Computed properties of Mg2HfPbO6 (Amm2)

This crystal was modelled from Sr2HfTiO6 (Cm; itself made from BaTiO3 by substitution) by replacing Ti by Pb, then replacing Sr by Mg.

Method
LDA: plane-wave DFT (VASP), gave the structure
G0W0@PBE: many-body GW (VASP), at the LDA geometry
HSE06@PBE: hybrid DFT (GPAW), at the LDA geometry

Computing times, on virtual CPUs of a shared server
Method | k-points | One run
LDA (VASP) | 6×6×3 | not given
HSE06@PBE (GPAW) | 3×3×2 | 2.3 min on 2 CPUs
G0W0@PBE (VASP) | 3×3×1 | not given
One run is the wall time to compute the 10-atom cell from scratch, at fixed geometry with those k-points, plus any analysis of its bands, orbitals and charges, which differs between methods.

The G0W0@PBE gap is rough, as its k-mesh is coarse. Spin-orbit coupling is left out of the properties listed below, though the crystal holds Pb.

Structure
The crystal is orthorhombic (Amm2). Its primitive cell in extended XYZ format, in Å:
10
Lattice="0 -2.8771 3.1987 0 2.8771 3.1987 -7.6963 0 0" pbc="T T T"
O -1.902 1.731 2.032
O -1.902 -1.731 2.032
O -3.87 0 3.587
O -5.75 1.607 1.958
O -5.75 -1.607 1.958
O -7.63 0 3.587
Pb -1.902 0 3.122
Mg -7.657 0 5.492
Mg -3.843 0 5.492
Hf -5.75 0 3.094

Hf has 6 O at 1.94 to 2.42 Å; Mg has 5 O at 1.91 to 2.32 Å; Pb has 6 O at 2.02 to 2.40 Å.

Properties
Property | Method and value
Band gap (eV) | LDA gives 0.95, G0W0@PBE gives 1.90, HSE06@PBE gives 2.33
Formation energy (eV/atom) | LDA gives −2.346
Volume per atom (Å³) | LDA gives 14.17
Harmonic-mean electron mass (m_e) | LDA gives 0.414
Highest TO phonon at Γ (cm⁻¹) | LDA gives 884

In LDA the gap is indirect; the valence edge is mainly O p; the conduction edge is mainly O p, Pb s and O s. Local-orbital PBEsol in the program SIESTA has no result, as its relaxation didn't settle in 14 steps. r2SCAN in the program VASP has no result, as its relaxation didn't settle in 14 steps.

Stability
At 0 K, LDA finds it unstable, with imaginary vibration at the zone centre (down to 158i cm⁻¹).